Relaxed structures: W3Mo3Co7

In W3Mo3Co7, every Mo atom was replaced by Ti, Nb or Ta. Each began in the structure of W3Mo3Co7, and the atoms and the lattice relaxed within its symmetry.

W3Nb3Co7 (R3m), held on the lattice of W3Mo3Co7, relaxed in PBEsol (VASP):
{"group": "R3m", "cell": {"a": 4.688, "c": 25.285}, "sites": [["Co", "3a", 0, 0, 0.0002], ["Co", "9b", 0.167, 0.3339, 0.9245], ["Co", "9b", 0.167, 0.334, 0.7424], ["Nb", "3a", 0, 0, 0.1654], ["Nb", "3a", 0, 0, 0.6536], ["Nb", "3a", 0, 0, 0.8346], ["W", "3a", 0, 0, 0.3465], ["W", "3a", 0, 0, 0.4501], ["W", "3a", 0, 0, 0.5493]]}
